Relaxed structures: Mg2B

In Mg2B, a fraction x of the B atoms was replaced by C. Every composition used one cell of 6 atoms with 2 of these sites, and the atoms and the lattice relaxed.

Mg2B (P-3m1), relaxed in HSE06 (VASP):
{"group": "P-3m1", "cell": {"a": 3.142, "c": 11.104}, "sites": [["B", "2d", "1/3", "2/3", 0.0015], ["Mg", "2c", 0, 0, 0.1479], ["Mg", "2d", "1/3", "2/3", 0.3831]]}

Mg4BC (P3m1), relaxed in PBEsol (VASP):
{"group": "P3m1", "cell": {"a": 2.936, "c": 11.857}, "sites": [["B", "1c", "2/3", "1/3", 0.9991], ["C", "1b", "1/3", "2/3", 0.0007], ["Mg", "1a", 0, 0, 0.1596], ["Mg", "1a", 0, 0, 0.8399], ["Mg", "1b", "1/3", "2/3", 0.3856], ["Mg", "1c", "2/3", "1/3", 0.6151]]}

Mg4BC (P3m1), relaxed in HSE06 (VASP):
{"group": "P3m1", "cell": {"a": 2.936, "c": 11.89}, "sites": [["B", "1c", "2/3", "1/3", 0.9992], ["C", "1b", "1/3", "2/3", 0.0006], ["Mg", "1a", 0, 0, 0.1612], ["Mg", "1a", 0, 0, 0.8389], ["Mg", "1b", "1/3", "2/3", 0.3853], ["Mg", "1c", "2/3", "1/3", 0.615]]}

Mg2C (P-3m1), unstable to distortion according to a learned potential, relaxed in r2SCAN (VASP):
{"group": "P-3m1", "cell": {"a": 2.782, "c": 13.128}, "sites": [["C", "2d", "1/3", "2/3", 0.0011], ["Mg", "2c", 0, 0, 0.1844], ["Mg", "2d", "1/3", "2/3", 0.3947]]}

Mg2C (P-3m1), unstable to distortion according to a learned potential, relaxed in PBEsol (VASP):
{"group": "P-3m1", "cell": {"a": 2.773, "c": 13.269}, "sites": [["C", "2d", "1/3", "2/3", 0.0005], ["Mg", "2c", 0, 0, 0.1819], ["Mg", "2d", "1/3", "2/3", 0.3939]]}

Mg2C (P-3m1), unstable to distortion according to a learned potential, relaxed in HSE06 (VASP):
{"group": "P-3m1", "cell": {"a": 2.77, "c": 13.394}, "sites": [["C", "2d", "1/3", "2/3", 0.0002], ["Mg", "2c", 0, 0, 0.1843], ["Mg", "2d", "1/3", "2/3", 0.3941]]}
